Relaxed structures: W3MoS6Te2

One point defect at a time was put into W3MoS6Te2: S vacancy (site 3 of 3); Te-on-W antisite (next to 6 S). The perfect cell has 36 atoms. Its lattice was held, and the atoms relaxed.

A neutral S vacancy (site 3 of 3) in W3MoS6Te2 (P-6m2), 36-atom cell, relaxed in rev-vdW-DF2 (VASP):
{"group": "P31m", "cell": {"a": 5.636, "c": 25.686}, "sites": [["Mo", "3c", 0, 0.3396, 0.4996], ["S", "1a", 0, 0, 0.5559], ["S", "2b", "1/3", "2/3", 0.4396], ["S", "2b", "1/3", "2/3", 0.5603], ["S", "3c", 0, 0.333, 0.6776], ["S", "3c", 0, 0.3331, 0.3228], ["S", "3c", 0, 0.3333, 0.2021], ["S", "3c", 0, 0.3335, 0.7983], ["Te", "1a", 0, 0, 0.076], ["Te", "1a", 0, 0, 0.9244], ["Te", "2b", "1/3", "2/3", 0.076], ["Te", "2b", "1/3", "2/3", 0.9244], ["W", "1a", 0, 0, 0.2624], ["W", "1a", 0, 0, 0.7381], ["W", "2b", "1/3", "2/3", 0.2624], ["W", "2b", "1/3", "2/3", 0.738], ["W", "3c", 0, 0.3333, 0.0002]]}

A neutral Te-on-W antisite (next to 6 S) in W3MoS6Te2 (P-6m2), 36-atom cell, relaxed in rev-vdW-DF2 (VASP):
{"group": "P31m", "cell": {"a": 5.636, "c": 25.686}, "sites": [["Mo", "3c", 0, 0.3332, 0.5001], ["S", "1a", 0, 0, 0.4399], ["S", "1a", 0, 0, 0.5601], ["S", "2b", "1/3", "2/3", 0.4402], ["S", "2b", "1/3", "2/3", 0.5601], ["S", "3c", 0, 0.3333, 0.678], ["S", "3c", 0, 0.3333, 0.7987], ["S", "3c", 0, 0.3666, 0.1985], ["S", "3c", 0, 0.3686, 0.3243], ["Te", "1a", 0, 0, 0.0764], ["Te", "1a", 0, 0, 0.2626], ["Te", "1a", 0, 0, 0.9241], ["Te", "2b", "1/3", "2/3", 0.0758], ["Te", "2b", "1/3", "2/3", 0.9244], ["W", "1a", 0, 0, 0.7383], ["W", "2b", "1/3", "2/3", 0.2612], ["W", "2b", "1/3", "2/3", 0.7383], ["W", "3c", 0, 0.3327, 0.0001]]}
